Relaxed structures: K2S

In K2S, every K atom was replaced by Na, Rb or Cs. Each began in the structure of K2S, and the atoms and the lattice relaxed within its symmetry.

K2S (P63/mmc), unstable to distortion according to a learned potential, relaxed in PBEsol (Quantum ESPRESSO) (doubtful):
{"group": "P6_3/mmc", "cell": {"a": 5.204, "c": 7.003}, "sites": [["K", "2a", 0, 0, 0], ["K", "2c", "1/3", "2/3", 0.25], ["S", "2d", "1/3", "2/3", 0.75]]}

Cs2S (P63/mmc), unstable to distortion according to a learned potential, relaxed in PBEsol (Quantum ESPRESSO):
{"group": "P6_3/mmc", "cell": {"a": 5.717, "c": 7.632}, "sites": [["Cs", "2a", 0, 0, 0], ["Cs", "2c", "1/3", "2/3", 0.25], ["S", "2d", "1/3", "2/3", 0.75]]}

Rb2S (P63/mmc), held on the lattice of K2S, relaxed in PBEsol (Quantum ESPRESSO) (doubtful):
{"group": "P6_3/mmc", "cell": {"a": 5.204, "c": 7.003}, "sites": [["Rb", "2a", 0, 0, 0], ["Rb", "2c", "1/3", "2/3", 0.25], ["S", "2d", "1/3", "2/3", 0.75]]}
